Relaxed structures: HgSe

Films of HgSe with (10-10) faces were cut to different thicknesses. Each has the bulk's composition, and bare surfaces. The in-plane lattice was held at the bulk's, and all atoms relaxed.

HgSe (P3121), relaxed in r2SCAN (VASP):
{"group": "P3_121", "cell": {"a": 4.414, "c": 9.902}, "sites": [["Hg", "3a", 0, 0.7188, "2/3"], ["Se", "3b", 0, 0.4954, "1/6"]]}

The (10-10) surface of HgSe (P3121), 6.2 Å film, relaxed in r2SCAN (VASP):
10
Lattice="4.4139 0 0 0 9.9034 0 0 0 17.9442" pbc="T T F"
Se 1.422 1.47 6.688
Hg 3.607 0.302 7.07
Se 3.365 4.967 7.119
Hg 1.438 6.315 8.057
Hg 3.273 3.301 8.972
Se 0.009 8.253 8.972
Hg 1.438 0.287 9.887
Se 3.365 1.635 10.825
Hg 3.607 6.3 10.874
Se 1.422 5.132 11.256

The (10-10) surface of HgSe (P3121), 6.2 Å film, relaxed in PBEsol (Quantum ESPRESSO):
10
Lattice="4.2628 0 0 0 9.6742 0 0 0 17.9442" pbc="T T F"
Se 1.221 1.523 6.914
Se 3.388 4.75 7.002
Hg 3.295 0.185 7.321
Hg 1.379 5.969 8.009
Hg 3.467 3.225 8.972
Se 0.131 8.062 8.972
Hg 1.379 0.481 9.935
Hg 3.295 6.265 10.623
Se 3.388 1.699 10.942
Se 1.221 4.926 11.03

The (10-10) surface of HgSe (P3121), 9.8 Å film, relaxed in r2SCAN (VASP):
16
Lattice="4.4139 0 0 0 9.9034 0 0 0 21.6352" pbc="T T F"
Se 1.833 1.345 6.369
Se 3.25 5.04 6.92
Hg 4.029 0.252 6.97
Hg 1.385 6.385 7.901
Hg 3.022 3.184 8.589
Se 4.328 8.166 8.941
Hg 1.461 0.012 9.931
Se 3.2 1.689 10.604
Se 0.993 4.914 11.031
Hg 3.668 6.59 11.704
Se 2.121 8.339 12.695
Hg 0.815 3.418 13.046
Hg 3.592 0.217 13.734
Se 1.043 1.562 14.715
Hg 1.822 6.351 14.665
Se 4.04 5.257 15.266

The (10-10) surface of HgSe (P3121), 13.5 Å film, relaxed in r2SCAN (VASP):
22
Lattice="4.4139 0 0 0 9.9034 0 0 0 25.3262" pbc="T T F"
Se 2.014 1.288 6.234
Se 3.262 5.043 6.836
Hg 4.216 0.211 6.929
Hg 1.357 6.338 7.819
Hg 2.953 3.077 8.4
Se 4.356 8.167 8.891
Hg 1.544 9.804 9.981
Se 3.181 1.72 10.534
Se 1.011 4.984 10.825
Hg 3.621 6.506 11.683
Hg 1.134 3.301 12.663
Se 2.094 8.253 12.663
Hg 3.621 0.096 13.643
Se 1.011 1.618 14.501
Se 3.181 4.882 14.792
Hg 1.544 6.702 15.345
Se 4.356 8.339 16.436
Hg 2.953 3.526 16.926
Hg 1.357 0.265 17.507
Hg 4.216 6.392 18.397
Se 3.262 1.56 18.491
Se 2.014 5.314 19.092
